Trigonal Hg2Cu3S5 from first principles

This crystal was derived from Hg2Zn3S5 (R3m; itself made from ZnS by substitution) by replacing Zn by Cu.

We optimised the atoms and lattice with plane-wave r2SCAN, keeping the symmetry. For comparison we relaxed it with the hybrid HSE06, PBEsol and the machine-learned potential PET-OMat-S.

Computing times, on virtual CPUs of a shared AMD EPYC server
Method | k-points | One run
r2SCAN | 9×9×9 | 3.3 min on 1 CPU
PBEsol | 9×9×9 | 2.3 min on 1 CPU
r2SCAN+D4 | 9×9×9 | 2 min on 1 CPU
HSE06 | 9×9×9 | 97 s on 16 CPUs
PET-OMat-S | n/a | under 1 s on 1 CPU
One run is the wall time to compute the 10-atom cell from scratch, at fixed geometry with those k-points, plus any analysis of its bands, orbitals and charges, which differs between methods.

The formation energy's elemental references include the S8 molecule. HSE06 tends to make a metal's bands too wide and its moments too large, so a GGA is often nearer to measurement. The density of states is a broadened average over interpolated bands, and can be 20% or more from the value at the Fermi level itself.

The crystal is trigonal, R3m (No. 160, hexagonal axes), with a = 3.784 Å, c = 48.848 Å. Its sites are S 3a (0, 0, 0.6844), 3a (0, 0, 0.0776), 3a (0, 0, 0.4880), 3a (0, 0, 0.2144), 3a (0, 0, 0.9581); Cu 3a (0, 0, 0.7307), 3a (0, 0, 0.5339), 3a (0, 0, 0.0036); Hg 3a (0, 0, 0.1279), 3a (0, 0, 0.2647).

At 0 K, r2SCAN finds no imaginary vibration at the zone centre.

Property | Method and value
Formation energy (eV/atom) | r2SCAN gives −0.201, HSE06 gives −0.080, PBEsol gives −0.157, PET-OMat-S gives −0.099
Volume per atom (Å³) | r2SCAN gives 20.19, HSE06 gives 20.43, PBEsol gives 19.64, PET-OMat-S gives 20.77
Bulk modulus (GPa) | PET-OMat-S gives 66
Density of states at E_F (states/eV per atom) | r2SCAN gives 0.64, HSE06 gives 0.52, PBEsol gives 0.63
Highest phonon at Γ (cm⁻¹) | r2SCAN gives 319, PBEsol gives 324, PET-OMat-S gives 307

It has no band gap in r2SCAN, and the states at the Fermi level are mainly S p and Cu d. It has none in HSE06 either.